Crystal record: HfZr4Ag (P4/mmm)

This crystal was built from HfZr4Zn (P4/mmm) by replacing Zn by Ag.

The geometry is from r2SCAN (our DFT code, 500 eV cutoff) under symmetry constraints. Values from PBEsol (our DFT code) follow a separate relaxation.

Computing times, on virtual CPUs of a shared Intel Xeon server
Method | k-points | One run
r2SCAN (our DFT code) | 12×12×3 | 1.8 min on 1 CPU
PBEsol (our DFT code) | 12×12×3 | 54 s on 1 CPU
LAK (VASP) | 12×12×3 | not given
HSE06 (our DFT code) | 10×10×3 | 2.3 min on 6 CPUs
HISS+SOC (our DFT code) | 10×10×3 | 5.3 min on 16 CPUs
One run is the wall time to compute the 6-atom cell from scratch, at fixed geometry with those k-points, plus any analysis of its bands, orbitals and charges, which differs between methods.

The plasma energy is the unscreened one, from the bands' slopes on the Fermi surface, which was sampled on a fine grid of its own, and not on the k-mesh. It is not the plasmon's energy, which is shifted by transitions between bands. Among metals that have been measured, Drude fits to optical data mostly come within 10% of such values for simple and noble metals. They are up to about 40% lower for transition metals and their compounds, and lower still for strongly correlated ones. The mean over directions is a root mean square, and can be far from the value in any one direction: here the values in the basal plane and along c differ by a factor of up to 1.6. Spin-orbit coupling can matter with Hf: in tests on metals with 5d elements, it lowered the plasma energy by 5% typically and 17% at most. The resistivity is only the part that phonons cause in a perfect, ordered crystal, by the Boltzmann equation with harmonic phonons and no thermal expansion. In tests, half of 74 compounds measured 1.1 to 2 times r2SCAN's value, or 1.2 to 2.1 times PBEsol's, in part from their defects. A quarter measured more, carbides often several times as much, and a few about a third less than was computed. Spin-orbit coupling is left out, and can matter with Hf: in tests with Ta, W, Re, Ir and Pt, leaving it out put the resistivity 4 to 36% low. With a mean free path under about 3 nm a real metal's resistivity begins to saturate. That is left out, and may be why PBEsol puts titanium's and vanadium's about 25% high. Vanadium's is 60% high in r2SCAN, which makes its coupling too strong. The mean over directions is the inverse of the mean conductivity, and is near a polycrystal's value.

The crystal is tetragonal (P4/mmm). Its primitive cell in POSCAR format:
HfZr4Ag
1.0
3.1926 0 0
0 3.1926 0
0 0 12.9875
Ag Zr Hf
1 4 1
Direct
0.5 0.5 0.5
0 0 0.3444
0 0 0.6556
0.5 0.5 0.1727
0.5 0.5 0.8273
0 0 0

Property | r2SCAN | PBEsol
Formation energy (eV/atom) | −0.012 | −0.041
Volume per atom (Å³) | 22.06 | 21.13
Resistivity from phonons at 300 K (mean over directions), in μΩ cm | 68.1 | 71.3
Drude plasma energy (mean over directions), in eV | 3.79 | 3.62

It has no band gap in r2SCAN, and the states at the Fermi level are mainly Zr d. It has none in HSE06 or HISS+SOC either.

At 0 K, r2SCAN finds no imaginary vibration in a supercell of 192 atoms.